Relaxed structures: LaP3O9

In LaP3O9, one O atom in 18 (site 4 of 5) was replaced by N or F. All runs used one cell of 26 atoms, in which the atoms and the lattice relaxed.

LaP3O9 (C2221), relaxed in PBEsol (GPAW):
{"group": "C222_1", "cell": {"a": 8.658, "b": 11.33, "c": 7.438}, "sites": [["La", "4a", 0.1249, 0, 0.5], ["O", "4b", 0, 0.3787, 0.75], ["O", "8c", 0.0214, 0.196, 0.544], ["O", "8c", 0.1387, 0.3908, 0.4565], ["O", "8c", 0.1536, 0.02, 0.167], ["O", "8c", 0.1538, 0.373, 0.036], ["P", "4a", 0.2485, 0.5, 0.5], ["P", "8c", 0.0092, 0.326, 0.9514]]}

N substituting for O (site 4 of 5) in LaP3O9 (C2221), 1 in 18, spin-polarized, relaxed in r2SCAN (VASP):
26
Lattice="4.3346 -5.6418 -0.035 4.343 5.6484 -0.0666 -0.0875 -0.0208 7.4971" pbc="T T T"
P 2.209 0.026 -0.026
O 5.693 -1.505 0.153
O 3.213 -1.155 0.256
P 4.405 1.976 0.313
O 4.211 3.438 0.263
O 1.393 0.217 1.217
O 4.309 1.435 1.813
N 7.347 0.182 2.432
P 4.244 1.969 3.306
O 5.353 -1.12 3.396
O 4.37 3.44 3.372
O 2.904 -1.6 3.468
La 1.075 -0.026 3.734
P 6.405 0.005 3.717
O 5.604 1.35 3.913
O 4.593 -3.414 4.046
O 3.096 1.306 3.963
P 4.19 -1.992 4.087
O 7.158 -0.278 4.979
O 4.231 -1.416 5.57
O 1.294 -0.229 6.241
O 3.994 -3.42 7.109
P 4.328 -1.982 7.064
O 3.021 1.266 7.171
O 5.525 1.366 7.194
La 7.509 -0.024 7.39

N substituting for O (site 4 of 5) in LaP3O9 (C2221), 1 in 18, spin-polarized, relaxed in PBEsol (GPAW):
26
Lattice="4.337 -5.6653 -0.0219 4.3335 5.6629 -0.0706 -0.0793 -0.0321 7.5214" pbc="T T T"
O 5.704 -1.48 0.167
O 3.18 -1.213 0.282
P 4.41 1.975 0.328
O 4.182 3.453 0.288
O 1.372 0.224 1.23
O 4.276 1.392 1.83
N 7.383 0.178 2.446
P 4.228 1.968 3.329
O 5.367 -1.147 3.376
O 4.366 3.46 3.373
O 2.88 -1.587 3.469
P 6.425 -0.005 3.731
La 1.06 -0.025 3.752
O 3.063 1.315 4.011
O 5.608 1.355 3.955
O 4.564 -3.451 4.051
P 4.179 -2.002 4.092
O 7.182 -0.295 5.014
O 4.235 -1.403 5.587
O 1.268 -0.26 6.254
O 4.049 -3.474 7.113
P 4.345 -2.007 7.087
O 3.049 1.229 7.153
O 5.584 1.382 7.25
La 7.528 -0.039 7.435
P 2.118 -0.025 7.494
